Relaxed structures: GaN

Hydrostatic pressure was applied to GaN. The atoms and the lattice relaxed at each pressure.

GaN (P63/mmc), at 1.5 GPa, relaxed in rVV10:
{"group": "P6_3/mmc", "cell": {"a": 3.22, "c": 6.773}, "sites": [["Ga", "2b", 0, 0, 0.25], ["N", "2d", "1/3", "2/3", 0.75]]}

GaN (P63/mmc), at 3 GPa, relaxed in rVV10:
{"group": "P6_3/mmc", "cell": {"a": 3.213, "c": 6.559}, "sites": [["Ga", "2b", 0, 0, 0.25], ["N", "2d", "1/3", "2/3", 0.75]]}

GaN (P63/mmc), at 4.5 GPa, relaxed in rVV10:
{"group": "P6_3/mmc", "cell": {"a": 3.206, "c": 6.392}, "sites": [["Ga", "2b", 0, 0, 0.25], ["N", "2d", "1/3", "2/3", 0.75]]}

GaN (P63/mmc), at 6 GPa, relaxed in rVV10:
{"group": "P6_3/mmc", "cell": {"a": 3.2, "c": 6.258}, "sites": [["Ga", "2b", 0, 0, 0.25], ["N", "2d", "1/3", "2/3", 0.75]]}
